Relaxed structures: Zr6NiGa2

In Zr6NiGa2, every Ga atom was replaced by Ge, In or Sn. Each began in the structure of Zr6NiGa2, and the atoms and the lattice relaxed within its symmetry.

Zr6NiGa2 (P-62m), relaxed in r2SCAN (VASP):
{"group": "P-62m", "cell": {"a": 7.811, "c": 3.395}, "sites": [["Ga", "2d", "1/3", "2/3", 0.5], ["Ni", "1a", 0, 0, 0], ["Zr", "3f", 0, 0.5948, 0], ["Zr", "3g", 0, 0.2526, 0.5]]}

Zr6NiGa2 (P-62m), relaxed in PBEsol (VASP):
{"group": "P-62m", "cell": {"a": 7.739, "c": 3.345}, "sites": [["Ga", "2d", "1/3", "2/3", 0.5], ["Ni", "1a", 0, 0, 0], ["Zr", "3f", 0, 0.5954, 0], ["Zr", "3g", 0, 0.2546, 0.5]]}

Zr6NiGa2 (P-62m), relaxed in GAM (VASP):
{"group": "P-62m", "cell": {"a": 7.886, "c": 3.384}, "sites": [["Ga", "2d", "1/3", "2/3", 0.5], ["Ni", "1a", 0, 0, 0], ["Zr", "3f", 0, 0.5991, 0], ["Zr", "3g", 0, 0.2576, 0.5]]}

Zr6NiGe2 (P-62m), relaxed in PBEsol (VASP):
{"group": "P-62m", "cell": {"a": 7.475, "c": 3.55}, "sites": [["Ge", "2d", "1/3", "2/3", 0.5], ["Ni", "1a", 0, 0, 0], ["Zr", "3f", 0, 0.5883, 0], ["Zr", "3g", 0, 0.2515, 0.5]]}

Zr6NiGe2 (P-62m), relaxed in GAM (VASP):
{"group": "P-62m", "cell": {"a": 7.699, "c": 3.472}, "sites": [["Ge", "2d", "1/3", "2/3", 0.5], ["Ni", "1a", 0, 0, 0], ["Zr", "3f", 0, 0.5938, 0], ["Zr", "3g", 0, 0.2554, 0.5]]}

Zr6NiIn2 (P-62m), relaxed in PBEsol (VASP):
{"group": "P-62m", "cell": {"a": 8.005, "c": 3.384}, "sites": [["In", "2d", "1/3", "2/3", 0.5], ["Ni", "1a", 0, 0, 0], ["Zr", "3f", 0, 0.6085, 0], ["Zr", "3g", 0, 0.2468, 0.5]]}

Zr6NiIn2 (P-62m), relaxed in GAM (VASP):
{"group": "P-62m", "cell": {"a": 8.174, "c": 3.425}, "sites": [["In", "2d", "1/3", "2/3", 0.5], ["Ni", "1a", 0, 0, 0], ["Zr", "3f", 0, 0.6106, 0], ["Zr", "3g", 0, 0.2503, 0.5]]}

Zr6NiSn2 (P-62m), relaxed in r2SCAN (VASP):
{"group": "P-62m", "cell": {"a": 7.939, "c": 3.549}, "sites": [["Ni", "1a", 0, 0, 0], ["Sn", "2d", "1/3", "2/3", 0.5], ["Zr", "3f", 0, 0.6018, 0], ["Zr", "3g", 0, 0.243, 0.5]]}

Zr6NiSn2 (P-62m), relaxed in PBEsol (VASP):
{"group": "P-62m", "cell": {"a": 7.857, "c": 3.509}, "sites": [["Ni", "1a", 0, 0, 0], ["Sn", "2d", "1/3", "2/3", 0.5], ["Zr", "3f", 0, 0.602, 0], ["Zr", "3g", 0, 0.2446, 0.5]]}

Zr6NiSn2 (P-62m), relaxed in GAM (VASP):
{"group": "P-62m", "cell": {"a": 8.039, "c": 3.478}, "sites": [["Ni", "1a", 0, 0, 0], ["Sn", "2d", "1/3", "2/3", 0.5], ["Zr", "3f", 0, 0.6046, 0], ["Zr", "3g", 0, 0.2491, 0.5]]}

Zr6NiSn2 (P-62m), held on the lattice of Zr6NiGa2, relaxed in r2SCAN (VASP):
{"group": "P-62m", "cell": {"a": 7.81, "c": 3.395}, "sites": [["Ni", "1a", 0, 0, 0], ["Sn", "2d", "1/3", "2/3", 0.5], ["Zr", "3f", 0, 0.6025, 0], ["Zr", "3g", 0, 0.2466, 0.5]]}

Zr6NiSn2 (P-62m), held on the lattice of Zr6NiGa2, relaxed in PBEsol (VASP):
{"group": "P-62m", "cell": {"a": 7.739, "c": 3.345}, "sites": [["Ni", "1a", 0, 0, 0], ["Sn", "2d", "1/3", "2/3", 0.5], ["Zr", "3f", 0, 0.6036, 0], ["Zr", "3g", 0, 0.2481, 0.5]]}

Zr6NiSn2 (P-62m), held on the lattice of Zr6NiGa2, relaxed in GAM (VASP):
{"group": "P-62m", "cell": {"a": 7.886, "c": 3.384}, "sites": [["Ni", "1a", 0, 0, 0], ["Sn", "2d", "1/3", "2/3", 0.5], ["Zr", "3f", 0, 0.6051, 0], ["Zr", "3g", 0, 0.2509, 0.5]]}
